Relaxed structures: Cs2TeI4

In Cs2TeI4, every Te atom was replaced by S or Se. Each began in the structure of Cs2TeI4, and the atoms and the lattice relaxed within its symmetry.

Cs2TeI4 (I4/mmm), relaxed in LDA (VASP):
{"group": "I4/mmm", "cell": {"a": 8.207, "c": 9.685}, "sites": [["Cs", "4d", 0, 0.5, 0.25], ["I", "8h", 0.2453, 0.2453, 0.5], ["Te", "2a", 0, 0, 0]]}

Cs2TeI4 (I4/mmm), relaxed in r2SCAN+D4 (our DFT code):
{"group": "I4/mmm", "cell": {"a": 8.548, "c": 10.039}, "sites": [["Cs", "4d", 0, 0.5, 0.25], ["I", "8h", 0.2477, 0.2477, 0], ["Te", "2a", 0, 0, 0]]}

Cs2TeI4 (I4/mmm), relaxed in SCAN+rVV10 (VASP):
{"group": "I4/mmm", "cell": {"a": 8.477, "c": 9.967}, "sites": [["Cs", "4d", 0, 0.5, 0.25], ["I", "8h", 0.2493, 0.2493, 0], ["Te", "2a", 0, 0, 0]]}

Cs2TeI4 (I4/mmm), relaxed in HISS (our DFT code):
{"group": "I4/mmm", "cell": {"a": 8.602, "c": 10.214}, "sites": [["Cs", "4d", 0, 0.5, 0.25], ["I", "8h", 0.2433, 0.2433, 0], ["Te", "2a", 0, 0, 0]]}

Cs2SI4 (I4/mmm), relaxed in PBEsol (our DFT code):
{"group": "I4/mmm", "cell": {"a": 8.128, "c": 10.316}, "sites": [["Cs", "4d", 0, 0.5, 0.25], ["I", "8h", 0.2352, 0.2352, 0], ["S", "2a", 0, 0, 0]]}

Cs2SI4 (I4/mmm), relaxed in r2SCAN (our DFT code):
{"group": "I4/mmm", "cell": {"a": 8.366, "c": 10.429}, "sites": [["Cs", "4d", 0, 0.5, 0.25], ["I", "8h", 0.2315, 0.2315, 0], ["S", "2a", 0, 0, 0]]}

Cs2SI4 (I4/mmm), relaxed in r2SCAN+D4 (our DFT code):
{"group": "I4/mmm", "cell": {"a": 8.279, "c": 10.347}, "sites": [["Cs", "4d", 0, 0.5, 0.25], ["I", "8h", 0.2338, 0.2338, 0], ["S", "2a", 0, 0, 0]]}

Cs2SI4 (I4/mmm), relaxed in SCAN+rVV10 (VASP):
{"group": "I4/mmm", "cell": {"a": 8.205, "c": 10.314}, "sites": [["Cs", "4d", 0, 0.5, 0.25], ["I", "8h", 0.2354, 0.2354, 0], ["S", "2a", 0, 0, 0]]}

Cs2SI4 (I4/mmm), relaxed in HISS (our DFT code):
{"group": "I4/mmm", "cell": {"a": 8.369, "c": 10.377}, "sites": [["Cs", "4d", 0, 0.5, 0.25], ["I", "8h", 0.2277, 0.2277, 0], ["S", "2a", 0, 0, 0]]}

Cs2SeI4 (I4/mmm), relaxed in HSE06 (our DFT code):
{"group": "I4/mmm", "cell": {"a": 8.536, "c": 10.41}, "sites": [["Cs", "4d", 0, 0.5, 0.25], ["I", "8h", 0.2327, 0.2327, 0], ["Se", "2a", 0, 0, 0]]}

Cs2SeI4 (I4/mmm), relaxed in LDA (VASP):
{"group": "I4/mmm", "cell": {"a": 8.013, "c": 9.956}, "sites": [["Cs", "4d", 0, 0.5, 0.25], ["I", "8h", 0.2465, 0.2465, 0], ["Se", "2a", 0, 0, 0]]}

Cs2SeI4 (I4/mmm), relaxed in SCAN+rVV10 (VASP):
{"group": "I4/mmm", "cell": {"a": 8.288, "c": 10.202}, "sites": [["Cs", "4d", 0, 0.5, 0.25], ["I", "8h", 0.2412, 0.2412, 0], ["Se", "2a", 0, 0, 0]]}

Cs2SeI4 (I4/mmm), relaxed in HISS (our DFT code):
{"group": "I4/mmm", "cell": {"a": 8.452, "c": 10.326}, "sites": [["Cs", "4d", 0, 0.5, 0.25], ["I", "8h", 0.2339, 0.2339, 0], ["Se", "2a", 0, 0, 0]]}

Cs2SeI4 (I4/mmm), held on the lattice of Cs2TeI4, relaxed in HSE06 (our DFT code):
{"group": "I4/mmm", "cell": {"a": 8.686, "c": 10.309}, "sites": [["Cs", "4d", 0, 0.5, 0.25], ["I", "8h", 0.2288, 0.2288, 0], ["Se", "2a", 0, 0, 0]]}

Cs2SeI4 (I4/mmm), held on the lattice of Cs2TeI4, relaxed in PBEsol (our DFT code):
{"group": "I4/mmm", "cell": {"a": 8.397, "c": 10.036}, "sites": [["Cs", "4d", 0, 0.5, 0.25], ["I", "8h", 0.2362, 0.2362, 0], ["Se", "2a", 0, 0, 0]]}

Cs2SeI4 (I4/mmm), held on the lattice of Cs2TeI4, relaxed in r2SCAN (our DFT code):
{"group": "I4/mmm", "cell": {"a": 8.621, "c": 10.178}, "sites": [["Cs", "4d", 0, 0.5, 0.25], ["I", "8h", 0.2327, 0.2327, 0], ["Se", "2a", 0, 0, 0]]}

Cs2SeI4 (I4/mmm), held on the lattice of Cs2TeI4, relaxed in r2SCAN+D4 (our DFT code):
{"group": "I4/mmm", "cell": {"a": 8.548, "c": 10.039}, "sites": [["Cs", "4d", 0, 0.5, 0.25], ["I", "8h", 0.2346, 0.2346, 0], ["Se", "2a", 0, 0, 0]]}

Cs2SeI4 (I4/mmm), held on the lattice of Cs2TeI4, relaxed in SCAN+rVV10 (VASP):
{"group": "I4/mmm", "cell": {"a": 8.477, "c": 9.966}, "sites": [["Cs", "4d", 0, 0.5, 0.25], ["I", "8h", 0.2359, 0.2359, 0], ["Se", "2a", 0, 0, 0]]}

Cs2SeI4 (I4/mmm), held on the lattice of Cs2TeI4, relaxed in HISS (our DFT code):
{"group": "I4/mmm", "cell": {"a": 8.602, "c": 10.214}, "sites": [["Cs", "4d", 0, 0.5, 0.25], ["I", "8h", 0.23, 0.23, 0], ["Se", "2a", 0, 0, 0]]}
